Relaxed structures: BaCd2Sb2

Films of BaCd2Sb2 with (10-11) faces were cut to different thicknesses. Each has the bulk's composition, and bare surfaces. Indices refer to the conventional cell of the ordered crystal (P-3m1). The in-plane lattice was held at the bulk's, and all atoms relaxed.

BaCd2Sb2 (P-3m1), relaxed in PBEsol (GPAW):
{"group": "P-3m1", "cell": {"a": 4.76, "c": 7.976}, "sites": [["Ba", "1a", 0, 0, 0], ["Cd", "2d", "1/3", "2/3", 0.3668], ["Sb", "2d", "1/3", "2/3", 0.7366]]}

The (10-11) surface of BaCd2Sb2 (P-3m1), 3.7 Å film, relaxed in PBEsol (GPAW):
5
Lattice="4.7604 0 0 -2.3802 8.9791 0 0 0 15.1995" pbc="T T F"
Cd 0 7.165 7.061
Sb 0 4.313 7.45
Ba 2.38 1.9 7.6
Sb 2.38 8.467 7.75
Cd 2.38 5.615 8.138

The (10-11) surface of BaCd2Sb2 (P-3m1), 7.3 Å film, relaxed in PBEsol (GPAW):
10
Lattice="4.7604 0 0 -2.3802 8.9791 0 0 0 18.8685" pbc="T T F"
Sb 2.38 8.405 7.203
Cd 0 6.978 7.301
Ba 2.38 1.839 7.563
Sb 0 4.279 7.85
Cd 2.38 5.536 8.906
Cd 0 0.164 9.962
Sb 2.38 1.422 11.019
Ba 0 3.861 11.306
Cd 0 7.701 11.567
Sb 2.38 6.274 11.665

The (10-11) surface of BaCd2Sb2 (P-3m1), 11.0 Å film, relaxed in PBEsol (GPAW):
15
Lattice="4.7604 0 0 -2.3802 8.9791 0 0 0 22.5375" pbc="T T F"
Cd 0 6.987 7.296
Sb 2.38 8.412 7.291
Ba 2.38 1.817 7.632
Sb 0 4.273 7.748
Cd 2.38 5.504 8.808
Cd 2.38 8.9 10.125
Sb 2.38 1.286 10.997
Ba 0 3.8 11.269
Sb 2.38 6.314 11.541
Cd 0 7.68 12.412
Cd 2.38 2.096 13.729
Sb 0 3.327 14.789
Ba 2.38 5.783 14.906
Cd 0 0.613 15.242
Sb 0 8.167 15.247
